Relaxed structures: PtPdSe2S2

Biaxial strain was applied to a sheet of PtPdSe2S2 in its plane. Positive strain is tensile. Only the atoms relaxed in the strained cells.

A sheet of PtPdSe2S2, relaxed in PBE (GPAW):
12
Lattice="5.7448 0.0011 0 -0.0078 5.6156 0 0 0 18.3807" pbc="T T F"
Se 0.662 0.606 6.157
S 3.555 2.198 6.246
Pd 2.918 0.029 6.916
Pt 5.691 2.827 6.894
S 5.066 4.977 7.54
Se 2.195 3.406 7.641
Se 2.199 0.599 10.74
S 5.07 2.169 10.841
Pt 5.695 0.019 11.487
Pd 2.914 2.837 11.464
S 3.551 5.006 12.134
Se 0.658 3.413 12.223

A sheet of PtPdSe2S2, -0.8% biaxial strain in its plane, relaxed in PBE (GPAW):
12
Lattice="5.6988 0.0011 0 -0.0077 5.5706 0 0 0 18.3807" pbc="T T F"
Se 0.651 0.59 6.098
S 3.518 2.191 6.187
Pd 2.894 0.029 6.876
Pt 5.646 2.805 6.854
S 5.032 4.948 7.522
Se 2.185 3.369 7.622
Se 2.189 0.583 10.758
S 5.036 2.162 10.859
Pt 5.65 0.019 11.527
Pd 2.891 2.814 11.504
S 3.515 4.976 12.194
Se 0.647 3.375 12.282

A sheet of PtPdSe2S2, +1.6% biaxial strain in its plane, relaxed in PBE (GPAW):
12
Lattice="5.8366 0.0011 0 -0.0079 5.7054 0 0 0 18.3807" pbc="T T F"
Se 0.683 0.635 6.258
S 3.626 2.214 6.348
Pd 2.965 0.029 6.979
Pt 5.782 2.871 6.957
S 5.136 5.037 7.559
Se 2.217 3.48 7.663
Se 2.221 0.627 10.718
S 5.14 2.185 10.822
Pt 5.786 0.019 11.424
Pd 2.961 2.882 11.402
S 3.622 5.067 12.033
Se 0.679 3.488 12.123
